Relaxed structures: TiGeSi

Films of TiGeSi with (001) faces were cut to different thicknesses. Each has the bulk's composition, and bare surfaces. Indices refer to the conventional cell of the ordered crystal (C2/c). The in-plane lattice was held at the bulk's, and all atoms relaxed.

The (001) surface of TiGeSi (C2/c), 4.4 Å film, relaxed in PBE:
6
Lattice="4.9007 -0.0003 0 -2.4168 4.2634 0 0 0 15.175" pbc="T T F"
Ge 0.812 1.881 6.362
Si 2.901 0.256 6.495
Ti -1.807 3.205 6.734
Ti -0.603 1.07 8.441
Si -0.41 4.019 8.68
Ge 1.679 2.395 8.813
